Relaxed structures: LiLa2RuO6

A uniaxial stress strained LiLa2RuO6 along [100]. Positive strain is tensile. The atoms and the rest of the lattice relaxed, so that the only stress is the imposed one.

LiLa2RuO6 (P21/c), -2% uniaxial strain along [100], spin-polarized, relaxed in r2SCAN (VASP):
{"group": "P2_1/c", "cell": {"a": 5.434, "b": 5.706, "c": 9.554, "beta": 124.5}, "sites": [["La", "4e", 0.2378, 0.0528, 0.7496], ["Li", "2a", 0, 0, 0], ["O", "4e", 0.1712, 0.1951, 0.4599], ["O", "4e", 0.2632, 0.7168, 0.457], ["O", "4e", 0.3352, 0.0205, 0.258], ["Ru", "2d", 0.5, 0, 0.5]]}

LiLa2RuO6 (P21/c), -2% uniaxial strain along [100], spin-polarized, relaxed in PBEsol (VASP):
{"group": "P2_1/c", "cell": {"a": 5.381, "b": 5.716, "c": 9.458, "beta": 124.44}, "sites": [["La", "4e", 0.236, 0.0591, 0.7497], ["Li", "2a", 0, 0, 0], ["O", "4e", 0.1667, 0.1924, 0.4591], ["O", "4e", 0.2652, 0.7153, 0.4558], ["O", "4e", 0.3355, 0.0215, 0.2567], ["Ru", "2d", 0.5, 0, 0.5]]}

LiLa2RuO6 (P21/c), -1% uniaxial strain along [100], spin-polarized, relaxed in r2SCAN (VASP):
{"group": "P2_1/c", "cell": {"a": 5.49, "b": 5.674, "c": 9.572, "beta": 124.85}, "sites": [["La", "4e", 0.239, 0.0499, 0.7493], ["Li", "2a", 0, 0, 0], ["O", "4e", 0.1736, 0.1967, 0.4593], ["O", "4e", 0.2616, 0.7173, 0.4567], ["O", "4e", 0.3368, 0.0202, 0.2579], ["Ru", "2d", 0.5, 0, 0.5]]}

LiLa2RuO6 (P21/c), -1% uniaxial strain along [100], spin-polarized, relaxed in PBEsol (VASP):
{"group": "P2_1/c", "cell": {"a": 5.435, "b": 5.682, "c": 9.48, "beta": 124.81}, "sites": [["La", "4e", 0.2375, 0.0562, 0.7493], ["Li", "2a", 0, 0, 0], ["O", "4e", 0.1693, 0.194, 0.4586], ["O", "4e", 0.2634, 0.7157, 0.4555], ["O", "4e", 0.3371, 0.0213, 0.2567], ["Ru", "2d", 0.5, 0, 0.5]]}

LiLa2RuO6 (P21/c), +1% uniaxial strain along [100], spin-polarized, relaxed in r2SCAN (VASP):
{"group": "P2_1/c", "cell": {"a": 5.6, "b": 5.622, "c": 9.612, "beta": 125.61}, "sites": [["La", "4e", 0.2414, 0.0452, 0.7486], ["Li", "2a", 0, 0, 0], ["O", "4e", 0.1779, 0.1993, 0.4579], ["O", "4e", 0.2592, 0.7181, 0.4559], ["O", "4e", 0.3397, 0.0195, 0.2576], ["Ru", "2d", 0.5, 0, 0.5]]}

LiLa2RuO6 (P21/c), +1% uniaxial strain along [100], spin-polarized, relaxed in PBEsol (VASP):
{"group": "P2_1/c", "cell": {"a": 5.545, "b": 5.617, "c": 9.526, "beta": 125.55}, "sites": [["La", "4e", 0.2401, 0.0508, 0.7487], ["Li", "2a", 0, 0, 0], ["O", "4e", 0.174, 0.1971, 0.4572], ["O", "4e", 0.2603, 0.7164, 0.4549], ["O", "4e", 0.3402, 0.0206, 0.2567], ["Ru", "2d", 0.5, 0, 0.5]]}

LiLa2RuO6 (P21/c), +2% uniaxial strain along [100], spin-polarized, relaxed in r2SCAN (VASP):
{"group": "P2_1/c", "cell": {"a": 5.656, "b": 5.599, "c": 9.627, "beta": 125.94}, "sites": [["La", "4e", 0.2541, 0.0431, 0.7484], ["Li", "2a", 0, 0, 0], ["O", "4e", 0.174, 0.0191, 0.2574], ["O", "4e", 0.2655, 0.7003, 0.0429], ["O", "4e", 0.3474, 0.2183, 0.0443], ["Ru", "2d", 0.5, 0, 0.5]]}

LiLa2RuO6 (P21/c), +2% uniaxial strain along [100], spin-polarized, relaxed in PBEsol (VASP):
{"group": "P2_1/c", "cell": {"a": 5.6, "b": 5.587, "c": 9.546, "beta": 125.9}, "sites": [["La", "4e", 0.2554, 0.0482, 0.7484], ["Li", "2a", 0, 0, 0], ["O", "4e", 0.1717, 0.0201, 0.2566], ["O", "4e", 0.2632, 0.6985, 0.0435], ["O", "4e", 0.3499, 0.2166, 0.0453], ["Ru", "2d", 0.5, 0, 0.5]]}

LiLa2RuO6 (P21/c), +2% uniaxial strain along [100], other dimensions held, spin-polarized, relaxed in r2SCAN (VASP):
{"group": "P2_1/c", "cell": {"a": 5.656, "b": 5.646, "c": 9.656, "beta": 125.77}, "sites": [["La", "4e", 0.2415, 0.5466, 0.2484], ["Li", "2a", 0, 0, 0], ["O", "4e", 0.1776, 0.697, 0.9567], ["O", "4e", 0.2607, 0.218, 0.9545], ["O", "4e", 0.3433, 0.5215, 0.7583], ["Ru", "2d", 0.5, 0, 0.5]]}

LiLa2RuO6 (P21/c), +2% uniaxial strain along [100], other dimensions held, spin-polarized, relaxed in PBEsol (VASP):
{"group": "P2_1/c", "cell": {"a": 5.6, "b": 5.648, "c": 9.566, "beta": 125.72}, "sites": [["La", "4e", 0.24, 0.0525, 0.7484], ["Li", "2a", 0, 0, 0], ["O", "4e", 0.1739, 0.1947, 0.4559], ["O", "4e", 0.2615, 0.7166, 0.4532], ["O", "4e", 0.3444, 0.023, 0.2574], ["Ru", "2d", 0.5, 0, 0.5]]}
